Relaxed structures: SnGeSe2

Biaxial strain was applied to a sheet of SnGeSe2 in its plane. Positive strain is tensile. Only the atoms relaxed in the strained cells.

A sheet of SnGeSe2, +1.2% biaxial strain in its plane, relaxed in PBE (GPAW):
4
Lattice="4.1551 0 0 0 4.4867 0 0 0 15.9626" pbc="T T F"
Sn 0 0.688 6.696
Se 2.078 3.229 6.813
Ge 2.078 2.832 9.326
Se 0 1.116 9.374

A sheet of SnGeSe2, +2.4% biaxial strain in its plane, relaxed in PBE (GPAW):
4
Lattice="4.2044 0 0 0 4.5399 0 0 0 15.9626" pbc="T T F"
Sn 0 0.671 6.698
Se 2.102 3.284 6.822
Ge 2.102 2.85 9.326
Se 0 1.153 9.363

A sheet of SnGeSe2, +4.8% biaxial strain in its plane, relaxed in PBE (GPAW):
4
Lattice="4.3029 0 0 0 4.6463 0 0 0 15.9626" pbc="T T F"
Sn 0 0.638 6.703
Se 2.151 3.395 6.842
Se 0 1.225 9.34
Ge 2.151 2.888 9.325
